Computed properties of MgHgS2 (Pna21)

The starting structure is a calculated one from the Alexandria database (agm003100953).

Method
Structure relaxed by HSE06 in our DFT code. Also run on that structure: r2SCAN+SOC (our DFT code). Relaxed separately: r2SCAN (our DFT code).

Computing times, on virtual CPUs of a shared AMD EPYC server
Method | k-points | One run
HSE06 (our DFT code) | 4×3×4 | 2.2 min on 4 CPUs
r2SCAN (our DFT code) | 4×3×4 | 2 min on 1 CPU
TM (VASP) | 4×3×4 | not given
r2SCAN+SOC (our DFT code) | 4×3×4 | 2.1 min on 4 CPUs
HSE12s (VASP) | 2×2×2 | not given
One run is the wall time to compute the 16-atom cell from scratch, at fixed geometry with those k-points, plus any analysis of its bands, orbitals and charges, which differs between methods.

The formation energy's elemental references include the S8 molecule.

Structure
The crystal is orthorhombic (Pna21). Its primitive cell in extended XYZ format, in Å:
16
Lattice="7.1101 0 0 0 8.171 0 0 0 6.6761" pbc="T T T"
Mg 0.593 1.022 6.676
Mg 6.517 7.149 3.338
Mg 2.962 5.107 3.338
Mg 4.148 3.064 6.676
S 0.535 0.964 2.454
S 6.575 7.207 5.792
S 3.02 5.049 5.792
S 4.09 3.122 2.454
S 0.635 5.169 2.574
S 6.475 3.002 5.912
S 2.92 1.084 5.912
S 4.19 7.087 2.574
Hg 0.619 5.099 0.009
Hg 6.491 3.072 3.347
Hg 2.936 1.014 3.347
Hg 4.174 7.157 0.009

Mg has 4 S at 2.45 Å; Hg has 4 S at 2.56 to 2.57 Å.

Stability
At 0 K, PBEsol in our DFT code finds no imaginary vibration at the zone centre.

Properties
Band gap (eV): HSE06 gives 2.36, r2SCAN gives 1.80, r2SCAN+SOC gives 1.79
Formation energy (eV/atom): HSE06 gives −0.909, r2SCAN gives −0.943
Volume per atom (Å³): HSE06 gives 24.24, r2SCAN gives 24.27
Harmonic-mean electron mass (m_e): r2SCAN gives 0.218, r2SCAN+SOC gives 0.218
Harmonic-mean hole mass (m_e): r2SCAN gives 0.62, r2SCAN+SOC gives 0.62

In HSE06 the gap is direct.